Relaxed structures: La4MnFe3Si4

Biaxial strain was applied to La4MnFe3Si4 in the (110) plane. Positive strain is tensile. The atoms and the rest of the lattice relaxed, so that the only stress is the imposed one.

La4MnFe3Si4 (P-4m2), +1.5% biaxial strain in the (110) plane, spin-polarized, relaxed in PBEsol (VASP):
{"group": "C222", "cell": {"a": 5.711, "b": 5.829, "c": 14.237}, "sites": [["Fe", "2a", 0, 0, 0], ["Fe", "2b", 0, 0.5, 0], ["Fe", "2d", 0, 0, 0.5], ["La", "4k", 0.25, 0.25, 0.1537], ["La", "4k", 0.25, 0.25, 0.6561], ["Mn", "2c", 0, 0.5, 0.5], ["Si", "4k", 0.25, 0.25, 0.4197], ["Si", "4k", 0.25, 0.25, 0.9227]]}

La4MnFe3Si4 (P-4m2), +3% biaxial strain in the (110) plane, spin-polarized, relaxed in PBEsol (VASP):
{"group": "C222", "cell": {"a": 5.684, "b": 5.915, "c": 14.448}, "sites": [["Fe", "2a", 0, 0, 0], ["Fe", "2b", 0, 0.5, 0], ["Fe", "2d", 0, 0, 0.5], ["La", "4k", 0.25, 0.25, 0.1516], ["La", "4k", 0.25, 0.25, 0.6537], ["Mn", "2c", 0, 0.5, 0.5], ["Si", "4k", 0.25, 0.25, 0.4217], ["Si", "4k", 0.25, 0.25, 0.9242]]}

La4MnFe3Si4 (P-4m2), +4.5% biaxial strain in the (110) plane, spin-polarized, relaxed in PBEsol (VASP):
{"group": "C222", "cell": {"a": 5.658, "b": 6.001, "c": 14.658}, "sites": [["Fe", "2a", 0, 0, 0], ["Fe", "2b", 0, 0.5, 0], ["Fe", "2d", 0, 0, 0.5], ["La", "4k", 0.25, 0.25, 0.1495], ["La", "4k", 0.25, 0.25, 0.6516], ["Mn", "2c", 0, 0.5, 0.5], ["Si", "4k", 0.25, 0.25, 0.4233], ["Si", "4k", 0.25, 0.25, 0.9257]]}

La4MnFe3Si4 (P-4m2), +4.5% biaxial strain in the (110) plane, other dimensions held, spin-polarized, relaxed in PBEsol (VASP):
{"group": "C222", "cell": {"a": 5.743, "b": 6.001, "c": 14.658}, "sites": [["Fe", "2a", 0, 0, 0], ["Fe", "2b", 0, 0.5, 0], ["Fe", "2d", 0, 0, 0.5], ["La", "4k", 0.25, 0.25, 0.1485], ["La", "4k", 0.25, 0.25, 0.6496], ["Mn", "2c", 0, 0.5, 0.5], ["Si", "4k", 0.25, 0.25, 0.4246], ["Si", "4k", 0.25, 0.25, 0.9258]]}
